Relaxed structures: LaMnO3

Hydrostatic pressure was applied to LaMnO3. The atoms and the lattice relaxed at each pressure.

LaMnO3 (Pm-3m), at 3 GPa, spin-polarized, relaxed in PBE (Quantum ESPRESSO):
{"group": "Pm-3m", "cell": {"a": 3.882}, "sites": [["La", "1a", 0, 0, 0], ["Mn", "1b", 0.5, 0.5, 0.5], ["O", "3c", 0, 0.5, 0.5]]}

LaMnO3 (Pm-3m), at 6 GPa, spin-polarized, relaxed in PBE (Quantum ESPRESSO):
{"group": "Pm-3m", "cell": {"a": 3.861}, "sites": [["La", "1a", 0, 0, 0], ["Mn", "1b", 0.5, 0.5, 0.5], ["O", "3c", 0, 0.5, 0.5]]}

LaMnO3 (Pm-3m), at 9 GPa, spin-polarized, relaxed in PBE (Quantum ESPRESSO):
{"group": "Pm-3m", "cell": {"a": 3.84}, "sites": [["La", "1a", 0, 0, 0], ["Mn", "1b", 0.5, 0.5, 0.5], ["O", "3c", 0, 0.5, 0.5]]}

LaMnO3 (Pm-3m), at 12 GPa, spin-polarized, relaxed in PBE (Quantum ESPRESSO):
{"group": "Pm-3m", "cell": {"a": 3.818}, "sites": [["La", "1a", 0, 0, 0], ["Mn", "1b", 0.5, 0.5, 0.5], ["O", "3c", 0, 0.5, 0.5]]}
